ScTeSe (Cmcm)

The starting structure is a calculated one from the Alexandria database (agm005684011).

How was it computed?
Structure relaxed by r2SCAN in our DFT code. Relaxed separately: PBEsol (our DFT code), the machine-learned potential PET-OMAD-S and the hybrid HSE06 (our DFT code).

Computing times, on virtual CPUs of a shared AMD EPYC server
Method | k-points | One run
r2SCAN (our DFT code) | 10×10×7 | 98 s on 1 CPU
r2SCAN (VASP) | 10×10×7 | not given
PBEsol (our DFT code) | 10×10×7 | 68 s on 1 CPU
rMS-RPBEl (VASP) | 10×10×7 | not given
r2SCAN+SOC (our DFT code) | 10×10×7 | 2.7 min on 2 CPUs
HSE06 (our DFT code) | 10×10×7 | 43 s on 16 CPUs
HISS (our DFT code) | 10×10×7 | 98 s on 16 CPUs
PET-OMAD-S | n/a | under 1 s on 1 CPU
One run is the wall time to compute the 6-atom cell from scratch, at fixed geometry with those k-points, plus any analysis of its bands, orbitals and charges, which differs between methods.

HSE06 tends to make a metal's bands too wide and its moments too large, so a GGA is often nearer to measurement. The density of states is a broadened average over interpolated bands, and can be 20% or more from the value at the Fermi level itself. A review of the runs doubts the density of states from HSE06 (our DFT code) and HISS (our DFT code), as the k-points may have missed a band edge, or a crossing of bands.

Where are the atoms?
data_ScTeSe
_symmetry_space_group_name_H-M 'Cmcm'
_symmetry_Int_Tables_number 63
_cell_length_a 4.035
_cell_length_b 14.687
_cell_length_c 5.487
_cell_angle_alpha 90
_cell_angle_beta 90
_cell_angle_gamma 90
loop_
_atom_site_label
_atom_site_fract_x
_atom_site_fract_y
_atom_site_fract_z
Sc1 0 0.1833 0.75
Se1 0 0.1932 0.25
Te1 0 0.4659 0.25

What does the calculation predict?
Formation energy (eV/atom): r2SCAN gives −1.430, PBEsol gives −1.241, PET-OMAD-S gives −1.254, HSE06 gives −1.417
Bulk modulus (GPa): PBEsol gives 46, PET-OMAD-S gives 47
Density of states within 0.4 eV of E_F (states/eV per atom): r2SCAN gives 0.23, PBEsol gives 0.32, HSE06 gives 0.12
Shear modulus (GPa): PBEsol gives 20, PET-OMAD-S gives 30

What is known of its stability?
At 0 K, PBEsol finds no imaginary vibration at the zone centre, though HSE06 finds it unstable, with imaginary vibration at the zone centre (down to 42i cm⁻¹).